Crystal record: ZnPdO2 (Pmna)

ZnPdO2 was built from CdPdO2 (P21/c; itself made from AgO by substitution) by replacing Cd by Zn.

Structure relaxed by PBE in the program VASP. Also run on that structure: the hybrid HSE06@PBE (GPAW). Relaxed separately: the machine-learned potential SevenNet-0.

Computing times, on virtual CPUs of a shared server
Method | k-points | One run
PBE (VASP) | 5×5×4 | not given
HSE06@PBE (GPAW) | 3×3×3 | 2.7 min on 2 CPUs
SevenNet-0 | n/a | 1.3 s on 1 CPU
One run is the wall time to compute the 8-atom cell from scratch, at fixed geometry with those k-points, plus any analysis of its bands, orbitals and charges, which differs between methods.

The HSE06@PBE k-mesh misses a band edge, which was reached by a step of 0.30 eV along the PBE bands. In PBE, the conduction edge lies off the points of symmetry and was only roughly located, which at times puts the electron mass 10% or more off.

{"space_group": "Pmna (No. 53)", "abc_angstrom": [5.374, 4.292, 4.362], "angles": [90, 90, 90], "sites": [["O", "4g", 0.25, 0.248, 0.75], ["Pd", "2a", 0, 0, 0], ["Zn", "2c", 0, 0.5, 0.5]]}

Zn has 4 O at 2.04 Å; Pd has 4 O at 2.03 Å.

Property | Method and value
Band gap (eV) | PBE gives 0.90, HSE06@PBE gives 2.68
Formation energy (eV/atom) | PBE gives −0.892, SevenNet-0 gives −0.863
Volume per atom (Å³) | PBE gives 12.58, SevenNet-0 gives 12.68
Bulk modulus (GPa) | PBE gives 141, SevenNet-0 gives 132
Harmonic-mean electron mass (m_e) | PBE gives 0.506
Harmonic-mean hole mass (m_e) | PBE gives 1.23
Shear modulus (GPa) | PBE gives 34, SevenNet-0 gives 28
Debye temperature from elasticity (K) | PBE gives 326, SevenNet-0 gives 296
Highest TO phonon at Γ (cm⁻¹) | PBE gives 596, SevenNet-0 gives 547

In PBE the gap is indirect; the valence edge is mainly O p and Pd d; the conduction edge is mainly Pd d.

At 0 K, PBE finds it unstable, with imaginary vibration at the zone centre (down to 37i cm⁻¹).